Ag2MgSnSe2Te2 (C2)

Ag2MgSnSe2Te2 was derived from Ag2HgSnSe2Te2 (C2) by replacing Hg by Mg.

Structure relaxed by r2SCAN in the program VASP. Relaxed separately: the hybrid HSE06 (VASP), PBEsol (VASP) and the machine-learned potential PET-OMat-S.

Computing times, on virtual CPUs of a shared AMD EPYC server
Method | k-points | One run
r2SCAN (VASP) | 5×5×5 | 5.2 min on 2 CPUs
PBEsol (VASP) | 5×5×5 | 2.9 min on 1 CPU
mBJ (VASP) | 5×5×5 | 5.4 min on 1 CPU
HSE06 (VASP) | 3×3×3 | 5.2 min on 16 CPUs
PET-OMat-S | n/a | under 1 s on 1 CPU
One run is the wall time to compute the 8-atom cell from scratch, at fixed geometry with those k-points, plus any analysis of its bands, orbitals and charges, which differs between methods. Semilocal runs correct the energies, forces and stresses of HSE06 (VASP) for a coarse k-mesh, and a single run's time leaves them out.

Spin-orbit coupling is left out of the properties listed below, though the crystal holds Te. The HSE06 k-mesh is coarse, which can put its gap about 0.1 eV off.

data_Ag2MgSnSe2Te2
_symmetry_space_group_name_H-M 'C2'
_symmetry_Int_Tables_number 5
_cell_length_a 14.093
_cell_length_b 6.192
_cell_length_c 6.164
_cell_angle_alpha 90
_cell_angle_beta 115.5
_cell_angle_gamma 90
loop_
_atom_site_label
_atom_site_fract_x
_atom_site_fract_y
_atom_site_fract_z
Se1 0.1186 0.2529 0.3713
Ag1 0.2495 0.0032 0.278
Sn1 0 0.0191 0.5
Te1 0.3706 0.2571 0.1236
Mg1 0 0.4813 0

Mg has 2 Se at 2.60 and 2 Te at 2.83 Å; Ag has 2 Se at 2.65 to 2.66 and 2 Te at 2.77 to 2.78 Å; Sn has 2 Se at 2.58 and 2 Te at 2.77 Å.

Property | r2SCAN | HSE06 | PBEsol | PET-OMat-S
Band gap (eV) | 0.42 | 0.96 | 0.06 | n/a
Formation energy (eV/atom) | −0.475 | −0.510 | −0.345 | −0.408
Volume per atom (Å³) | 30.34 | 30.50 | 29.59 | 31.18
Bulk modulus (GPa) | 44 | n/a | 46 | 39
Harmonic-mean electron mass (m_e) | 0.091 | 0.127 | n/a | n/a
Harmonic-mean hole mass (m_e) | 0.24 | 0.31 | n/a | n/a
Shear modulus (GPa) | 13 | n/a | 12 | 13
Debye temperature from elasticity (K) | 169 | n/a | 165 | 169
Highest TO phonon at Γ (cm⁻¹) | n/a | n/a | 269 | 259

In r2SCAN the gap is direct; the valence edge is mainly Te p, Ag d and Se p.

At 0 K, PBEsol finds no imaginary vibration at the zone centre.